Relaxed structures: InGa3Al4P8

In InGa3Al4P8, every P atom was replaced by N, As or Sb. Each began in the structure of InGa3Al4P8, and the atoms and the lattice relaxed within its symmetry.

InGa3Al4P8 (R3m), relaxed in PBEsol (our DFT code):
{"group": "R3m", "cell": {"a": 3.895, "c": 76.411}, "sites": [["Al", "3a", 0, 0, 0.3769], ["Al", "3a", 0, 0, 0.5001], ["Al", "3a", 0, 0, 0.623], ["Al", "3a", 0, 0, 0.7514], ["Ga", "3a", 0, 0, 0.1257], ["Ga", "3a", 0, 0, 0.2486], ["Ga", "3a", 0, 0, 0.8745], ["In", "3a", 0, 0, 0.9995], ["P", "3a", 0, 0, 0.0948], ["P", "3a", 0, 0, 0.2178], ["P", "3a", 0, 0, 0.3462], ["P", "3a", 0, 0, 0.4692], ["P", "3a", 0, 0, 0.592], ["P", "3a", 0, 0, 0.7204], ["P", "3a", 0, 0, 0.8435], ["P", "3a", 0, 0, 0.9663]]}

InGa3Al4P8 (R3m), relaxed in HISS (our DFT code):
{"group": "R3m", "cell": {"a": 3.884, "c": 76.324}, "sites": [["Al", "3a", 0, 0, 0.3769], ["Al", "3a", 0, 0, 0.5001], ["Al", "3a", 0, 0, 0.623], ["Al", "3a", 0, 0, 0.7513], ["Ga", "3a", 0, 0, 0.1257], ["Ga", "3a", 0, 0, 0.2486], ["Ga", "3a", 0, 0, 0.8744], ["In", "3a", 0, 0, 0.9996], ["P", "3a", 0, 0, 0.0948], ["P", "3a", 0, 0, 0.2178], ["P", "3a", 0, 0, 0.3461], ["P", "3a", 0, 0, 0.4692], ["P", "3a", 0, 0, 0.5921], ["P", "3a", 0, 0, 0.7203], ["P", "3a", 0, 0, 0.8435], ["P", "3a", 0, 0, 0.9664]]}

InGa3Al4P8 (R3m), relaxed in LDA (CP2K):
{"group": "R3m", "cell": {"a": 3.867, "c": 75.866}, "sites": [["Al", "3a", 0, 0, 0.3769], ["Al", "3a", 0, 0, 0.5001], ["Al", "3a", 0, 0, 0.623], ["Al", "3a", 0, 0, 0.7514], ["Ga", "3a", 0, 0, 0.1257], ["Ga", "3a", 0, 0, 0.2486], ["Ga", "3a", 0, 0, 0.8745], ["In", "3a", 0, 0, 0.9995], ["P", "3a", 0, 0, 0.0948], ["P", "3a", 0, 0, 0.2178], ["P", "3a", 0, 0, 0.3462], ["P", "3a", 0, 0, 0.4692], ["P", "3a", 0, 0, 0.5921], ["P", "3a", 0, 0, 0.7204], ["P", "3a", 0, 0, 0.8435], ["P", "3a", 0, 0, 0.9663]]}

InGa3Al4N8 (R3m), relaxed in PBEsol (our DFT code):
{"group": "R3m", "cell": {"a": 3.176, "c": 62.621}, "sites": [["Al", "3a", 0, 0, 0.2486], ["Al", "3a", 0, 0, 0.3774], ["Al", "3a", 0, 0, 0.5004], ["Al", "3a", 0, 0, 0.6219], ["Ga", "3a", 0, 0, 0.1264], ["Ga", "3a", 0, 0, 0.7515], ["Ga", "3a", 0, 0, 0.8745], ["In", "3a", 0, 0, 0.0002], ["N", "3a", 0, 0, 0.0349], ["N", "3a", 0, 0, 0.1576], ["N", "3a", 0, 0, 0.2788], ["N", "3a", 0, 0, 0.4075], ["N", "3a", 0, 0, 0.5305], ["N", "3a", 0, 0, 0.6516], ["N", "3a", 0, 0, 0.7825], ["N", "3a", 0, 0, 0.9057]]}

InGa3Al4N8 (R3m), relaxed in HISS (our DFT code):
{"group": "R3m", "cell": {"a": 3.155, "c": 62.161}, "sites": [["Al", "3a", 0, 0, 0.378], ["Al", "3a", 0, 0, 0.4996], ["Al", "3a", 0, 0, 0.6226], ["Al", "3a", 0, 0, 0.7513], ["Ga", "3a", 0, 0, 0.1255], ["Ga", "3a", 0, 0, 0.2485], ["Ga", "3a", 0, 0, 0.8737], ["In", "3a", 0, 0, 0], ["N", "3a", 0, 0, 0.0943], ["N", "3a", 0, 0, 0.2175], ["N", "3a", 0, 0, 0.3482], ["N", "3a", 0, 0, 0.4695], ["N", "3a", 0, 0, 0.5925], ["N", "3a", 0, 0, 0.7211], ["N", "3a", 0, 0, 0.8424], ["N", "3a", 0, 0, 0.9654]]}

InGa3Al4As8 (R3m), relaxed in PBEsol (our DFT code):
{"group": "R3m", "cell": {"a": 4.045, "c": 79.305}, "sites": [["Al", "3a", 0, 0, 0.3768], ["Al", "3a", 0, 0, 0.5001], ["Al", "3a", 0, 0, 0.6232], ["Al", "3a", 0, 0, 0.7513], ["As", "3a", 0, 0, 0.0947], ["As", "3a", 0, 0, 0.2179], ["As", "3a", 0, 0, 0.3461], ["As", "3a", 0, 0, 0.4691], ["As", "3a", 0, 0, 0.5922], ["As", "3a", 0, 0, 0.7203], ["As", "3a", 0, 0, 0.8435], ["As", "3a", 0, 0, 0.9665], ["Ga", "3a", 0, 0, 0.1256], ["Ga", "3a", 0, 0, 0.2487], ["Ga", "3a", 0, 0, 0.8744], ["In", "3a", 0, 0, 0.9996]]}

InGa3Al4As8 (R3m), relaxed in HISS (our DFT code):
{"group": "R3m", "cell": {"a": 4.028, "c": 79.181}, "sites": [["Al", "3a", 0, 0, 0.3768], ["Al", "3a", 0, 0, 0.5001], ["Al", "3a", 0, 0, 0.6232], ["Al", "3a", 0, 0, 0.7512], ["As", "3a", 0, 0, 0.0947], ["As", "3a", 0, 0, 0.2179], ["As", "3a", 0, 0, 0.346], ["As", "3a", 0, 0, 0.4691], ["As", "3a", 0, 0, 0.5923], ["As", "3a", 0, 0, 0.7202], ["As", "3a", 0, 0, 0.8435], ["As", "3a", 0, 0, 0.9666], ["Ga", "3a", 0, 0, 0.1256], ["Ga", "3a", 0, 0, 0.2487], ["Ga", "3a", 0, 0, 0.8744], ["In", "3a", 0, 0, 0.9996]]}

InGa3Al4Sb8 (R3m), relaxed in PBEsol (our DFT code):
{"group": "R3m", "cell": {"a": 4.376, "c": 85.641}, "sites": [["Al", "3a", 0, 0, 0.2488], ["Al", "3a", 0, 0, 0.3766], ["Al", "3a", 0, 0, 0.4998], ["Al", "3a", 0, 0, 0.6235], ["Ga", "3a", 0, 0, 0.1254], ["Ga", "3a", 0, 0, 0.7512], ["Ga", "3a", 0, 0, 0.8743], ["In", "3a", 0, 0, 0.0004], ["Sb", "3a", 0, 0, 0.0332], ["Sb", "3a", 0, 0, 0.1563], ["Sb", "3a", 0, 0, 0.2799], ["Sb", "3a", 0, 0, 0.4078], ["Sb", "3a", 0, 0, 0.531], ["Sb", "3a", 0, 0, 0.6544], ["Sb", "3a", 0, 0, 0.7821], ["Sb", "3a", 0, 0, 0.9053]]}

InGa3Al4Sb8 (R3m), relaxed in HISS (our DFT code):
{"group": "R3m", "cell": {"a": 4.36, "c": 85.698}, "sites": [["Al", "3a", 0, 0, 0.3765], ["Al", "3a", 0, 0, 0.5002], ["Al", "3a", 0, 0, 0.6234], ["Al", "3a", 0, 0, 0.7512], ["Ga", "3a", 0, 0, 0.1256], ["Ga", "3a", 0, 0, 0.2488], ["Ga", "3a", 0, 0, 0.8746], ["In", "3a", 0, 0, 0.9996], ["Sb", "3a", 0, 0, 0.0947], ["Sb", "3a", 0, 0, 0.218], ["Sb", "3a", 0, 0, 0.3456], ["Sb", "3a", 0, 0, 0.4691], ["Sb", "3a", 0, 0, 0.5923], ["Sb", "3a", 0, 0, 0.7201], ["Sb", "3a", 0, 0, 0.8437], ["Sb", "3a", 0, 0, 0.9669]]}

InGa3Al4Sb8 (R3m), relaxed in LDA (CP2K):
{"group": "R3m", "cell": {"a": 4.337, "c": 84.88}, "sites": [["Al", "3a", 0, 0, 0.2488], ["Al", "3a", 0, 0, 0.3766], ["Al", "3a", 0, 0, 0.4998], ["Al", "3a", 0, 0, 0.6234], ["Ga", "3a", 0, 0, 0.1254], ["Ga", "3a", 0, 0, 0.7512], ["Ga", "3a", 0, 0, 0.8743], ["In", "3a", 0, 0, 0.0004], ["Sb", "3a", 0, 0, 0.0333], ["Sb", "3a", 0, 0, 0.1564], ["Sb", "3a", 0, 0, 0.2799], ["Sb", "3a", 0, 0, 0.4078], ["Sb", "3a", 0, 0, 0.5309], ["Sb", "3a", 0, 0, 0.6544], ["Sb", "3a", 0, 0, 0.7821], ["Sb", "3a", 0, 0, 0.9053]]}

InGa3Al4As8 (R3m), held on the lattice of InGa3Al4P8, relaxed in PBEsol (our DFT code):
{"group": "R3m", "cell": {"a": 3.895, "c": 76.411}, "sites": [["Al", "3a", 0, 0, 0.2486], ["Al", "3a", 0, 0, 0.3769], ["Al", "3a", 0, 0, 0.4998], ["Al", "3a", 0, 0, 0.623], ["As", "3a", 0, 0, 0.0337], ["As", "3a", 0, 0, 0.1565], ["As", "3a", 0, 0, 0.2796], ["As", "3a", 0, 0, 0.4079], ["As", "3a", 0, 0, 0.5308], ["As", "3a", 0, 0, 0.6537], ["As", "3a", 0, 0, 0.7822], ["As", "3a", 0, 0, 0.9052], ["Ga", "3a", 0, 0, 0.1255], ["Ga", "3a", 0, 0, 0.7513], ["Ga", "3a", 0, 0, 0.8743], ["In", "3a", 0, 0, 0.0007]]}

InGa3Al4As8 (R3m), held on the lattice of InGa3Al4P8, relaxed in HISS (our DFT code):
{"group": "R3m", "cell": {"a": 3.884, "c": 76.324}, "sites": [["Al", "3a", 0, 0, 0.377], ["Al", "3a", 0, 0, 0.5001], ["Al", "3a", 0, 0, 0.6231], ["Al", "3a", 0, 0, 0.7514], ["As", "3a", 0, 0, 0.0948], ["As", "3a", 0, 0, 0.2178], ["As", "3a", 0, 0, 0.3462], ["As", "3a", 0, 0, 0.4692], ["As", "3a", 0, 0, 0.5921], ["As", "3a", 0, 0, 0.7204], ["As", "3a", 0, 0, 0.8435], ["As", "3a", 0, 0, 0.9664], ["Ga", "3a", 0, 0, 0.1257], ["Ga", "3a", 0, 0, 0.2487], ["Ga", "3a", 0, 0, 0.8744], ["In", "3a", 0, 0, 0.9993]]}
